Crystal record: In3GaSb4 (I212121)

This crystal was modelled from In3GaSb4 (P-4m2; itself made from InSb by substitution) by rearranging the Ga and In atoms into a pattern of space group I212121.

r2SCAN: meta-GGA DFT (VASP), gave the structure
HSE06: hybrid DFT (VASP), at the r2SCAN geometry
PBEsol: plane-wave DFT (VASP), relaxed for itself
PET-OMat-S: machine-learned potential, relaxed for itself

Computing times, on virtual CPUs of a shared Intel Xeon server
Method | k-points | One run
r2SCAN (VASP) | 4×4×4 | not given
r2SCAN (GPAW) | 4×4×4 | 1.7 h on 8 CPUs
PBEsol (VASP) | 4×4×4 | not given
TM (VASP) | 4×4×4 | not given
HSE06 (VASP) | 2×2×2 | not given
r2SCANh (VASP) | 2×2×2 | not given
PET-OMat-S | n/a | under 1 s on 1 CPU
One run is the wall time to compute the 16-atom cell from scratch, at fixed geometry with those k-points, plus any analysis of its bands, orbitals and charges, which differs between methods.

Spin-orbit coupling is left out of the properties listed below, though the crystal holds Sb.

data_In3GaSb4
_symmetry_space_group_name_H-M 'I212121'
_symmetry_Int_Tables_number 24
_cell_length_a 6.448
_cell_length_b 6.46
_cell_length_c 25.758
_cell_angle_alpha 90
_cell_angle_beta 90
_cell_angle_gamma 90
loop_
_atom_site_label
_atom_site_fract_x
_atom_site_fract_y
_atom_site_fract_z
Ga1 0 0.25 0.5602
In1 0 0.25 0.0607
In2 0 0.25 0.3167
In3 0 0.25 0.8124
Sb1 0.25 0.5198 0
Sb2 0.2652 0.0067 0.3793
Sb3 0.7586 0 0.25

In has 4 Sb at 2.82 to 2.84 Å; Ga has 4 Sb at 2.68 to 2.69 Å.

At 0 K, PET-OMat-S finds no imaginary vibration in a supercell of 64 atoms.

Property | r2SCAN | HSE06 | PBEsol | PET-OMat-S
Band gap (eV) | 0.06 | 0.33 | 0.00 | n/a
Formation energy (eV/atom) | −0.233 | n/a | −0.080 | −0.113
Volume per atom (Å³) | 33.53 | n/a | 33.04 | 34.81
Bulk modulus (GPa) | n/a | n/a | n/a | 38

The r2SCAN gap is so narrow that the bands may be crossed or inverted.